Trigonal Zr6N2O from first principles

Zr6N2O was modelled from Ti6N2O (P-31m) by replacing Ti by Zr.

How was it computed?
Structure relaxed by r2SCAN in our DFT code. Relaxed separately: PBEsol (our DFT code).

Computing times, on virtual CPUs of a shared AMD EPYC server
Method | k-points | One run
r2SCAN (our DFT code) | 7×7×7 | 47 s on 1 CPU
PBEsol (our DFT code) | 7×7×7 | 26 s on 1 CPU
r2SCAN+rVV10 (VASP) | 7×7×7 | not given
rMS-RPBEl (VASP) | 7×7×7 | not given
HSE06 (our DFT code) | 7×7×7 | 45 s on 8 CPUs
One run is the wall time to compute the 9-atom cell from scratch, at fixed geometry with those k-points, plus any analysis of its bands, orbitals and charges, which differs between methods.

The resistivity is only the part that phonons cause in a perfect, ordered crystal, by the Boltzmann equation with harmonic phonons and no thermal expansion. In tests, half of 74 compounds measured 1.1 to 2 times r2SCAN's value, or 1.2 to 2.1 times PBEsol's, in part from their defects. A quarter measured more, carbides often several times as much, and a few about a third less than was computed. Oxides are less sure: in IrO₂, both functionals give only about a quarter of a clean crystal's value. With a mean free path under about 3 nm a real metal's resistivity begins to saturate. That is left out, and may be why PBEsol puts titanium's and vanadium's about 25% high. Vanadium's is 60% high in r2SCAN, which makes its coupling too strong. The mean over directions is the inverse of the mean conductivity, and is near a polycrystal's value.

Where are the atoms?
{"space_group": "P-31m (No. 162)", "abc_angstrom": [5.695, 5.695, 5.223], "angles": [90, 90, 120], "sites": [["N", "2c", 0.3333, 0.6667, 0], ["O", "1a", 0, 0, 0], ["Zr", "6k", 0, 0.3374, 0.2461]]}

What is known of its stability?
At 0 K, r2SCAN finds no imaginary vibration in a supercell of 108 atoms.

What does the calculation predict?
Method | Formation energy (eV/atom) | Volume per atom (Å³) | Resistivity from phonons at 300 K (mean over directions), in μΩ cm | Bulk modulus (GPa)
r2SCAN | −1.544 | 16.30 | 74.6 | n/a
PBEsol | −1.501 | 15.89 | 68.1 | 164

It has no band gap in r2SCAN, and the states at the Fermi level are mainly Zr d. It has none in HSE06 either.